NaK3Br4 (Cmmm)

This crystal was modelled from NaTl3Br4 (Cmmm) by replacing Tl by K.

How was it computed?
Structure relaxed by r2SCAN in our DFT code. Also run on that structure: the hybrid HSE06 (VASP). Relaxed separately: PBEsol (our DFT code) and the machine-learned potential MACE-MPA-0.

Computing times, on virtual CPUs of a shared AMD EPYC server
Method | k-points | One run
r2SCAN (our DFT code) | 4×4×6 | 43 s on 1 CPU
PBEsol (our DFT code) | 4×4×6 | 27 s on 1 CPU
LAK (VASP) | 4×4×6 | not given
MS1 (VASP) | 4×4×6 | not given
DSH (VASP) | 2×2×3 | not given
HSE06 (VASP) | 2×2×3 | not given
HSE06+BSE (VASP) | 4×4×6 | not given
MACE-MPA-0 | n/a | under 1 s on 1 CPU
One run is the wall time to compute the 8-atom cell from scratch, at fixed geometry with those k-points, plus any analysis of its bands, orbitals and charges, which differs between methods. One run of DSH (VASP) leaves out the run for its permittivity. The time of a method with +BSE in its name includes its semilocal bands and screening, but not the run whose gap it borrows.

The formation energy's elemental references include the Br2 molecule.

Where are the atoms?
data_NaK3Br4
_symmetry_space_group_name_H-M 'Cmmm'
_symmetry_Int_Tables_number 65
_cell_length_a 9.15
_cell_length_b 12.909
_cell_length_c 4.56
_cell_angle_alpha 90
_cell_angle_beta 90
_cell_angle_gamma 90
loop_
_atom_site_label
_atom_site_fract_x
_atom_site_fract_y
_atom_site_fract_z
Na1 0 0 0
Br1 0.2333 0 0.5
Br2 0 0.2405 0
K1 0 0.5 0
K2 0.25 0.25 0.5

K has 6 Br at 3.23 to 3.35 Å; Na has 6 Br at 3.10 to 3.12 Å.

What does the calculation predict?
Property | Method and value
Band gap (eV) | r2SCAN gives 4.94, HSE06 gives 5.46, PBEsol gives 4.18
Formation energy (eV/atom) | r2SCAN gives −2.015, PBEsol gives −1.795, MACE-MPA-0 gives −1.827
Volume per atom (Å³) | r2SCAN gives 33.66, PBEsol gives 32.84, MACE-MPA-0 gives 35.19
Mean static permittivity | r2SCAN gives 5.8, PBEsol gives 6.3
Bulk modulus (GPa) | PBEsol gives 17, MACE-MPA-0 gives 16
Harmonic-mean electron mass (m_e) | r2SCAN gives 0.377, PBEsol gives 0.358

In r2SCAN the gap is direct; the valence edge is mainly Br p; the conduction edge is mainly K s and Br s. The hybrid DSH in the program VASP disagrees on the band gap, giving 7.54 eV. Excitons were added by the Bethe-Salpeter equation (HSE06+BSE, in VASP), on r2SCAN bands moved rigidly to the gap of HSE06. In tests, such excitons' binding energies lay 10 to 90% above those of published calculations. The ions are held still. In a polar crystal their screening weakens the real binding, at times severalfold if it is well under 1 eV. The equation's k-mesh and limited bands can put its refractive index 5% off, or 10% near the absorption edge. HSE06's gap is often 1 to 3 eV too narrow in a wide-gap crystal, and about 1 eV in a thin film, which puts the excitons too low by as much, and an index up to 15% too high. In HSE06+BSE, the lowest direct exciton's binding energy is 0.93 eV, the lowest bright exciton's energy is 4.53 eV and the mean refractive index at 589 nm is 1.79. The binding energy counts from the smallest direct gap, and that exciton is bright.

What is known of its stability?
At 0 K, r2SCAN finds no imaginary vibration at the zone centre.